Relaxed structures: HfReS2Se2

In HfReS2Se2, one S atom in 8 was replaced by As or Br. All runs used one cell of 24 atoms, in which the atoms and the lattice relaxed.

As substituting for S in HfReS2Se2 (P-6m2), 1 in 8, relaxed in PBE+D3(BJ) (VASP):
{"group": "P3m1", "cell": {"a": 6.84, "c": 12.211}, "sites": [["As", "1a", 0, 0, 0.1301], ["Hf", "1a", 0, 0, 0.503], ["Hf", "3d", 0.5001, 0.0001, 0.499], ["Re", "1c", "2/3", "1/3", 0.9994], ["Re", "3d", 0.1724, 0.3448, 0.9972], ["S", "1a", 0, 0, 0.8894], ["S", "3d", 0.5004, 0.0009, 0.1154], ["S", "3d", 0.5022, 0.0044, 0.8814], ["Se", "1c", "2/3", "1/3", 0.3565], ["Se", "1c", "2/3", "1/3", 0.6417], ["Se", "3d", 0.166, 0.3321, 0.3577], ["Se", "3d", 0.1674, 0.3347, 0.6427]]}

Br substituting for S in HfReS2Se2 (P-6m2), 1 in 8, relaxed in PBE+D3(BJ) (VASP):
{"group": "P3m1", "cell": {"a": 6.889, "c": 12.22}, "sites": [["Br", "1a", 0, 0, 0.1353], ["Hf", "1a", 0, 0, 0.5023], ["Hf", "3d", 0.5002, 0.0004, 0.501], ["Re", "1c", "2/3", "1/3", 0.0027], ["Re", "3d", 0.176, 0.3519, 0.9938], ["S", "1a", 0, 0, 0.8894], ["S", "3d", 0.0001, 0.5001, 0.112], ["S", "3d", 0.5013, 0.0026, 0.8809], ["Se", "1c", "2/3", "1/3", 0.3584], ["Se", "1c", "2/3", "1/3", 0.6426], ["Se", "3d", 0.1668, 0.3337, 0.3595], ["Se", "3d", 0.1669, 0.3339, 0.6427]]}
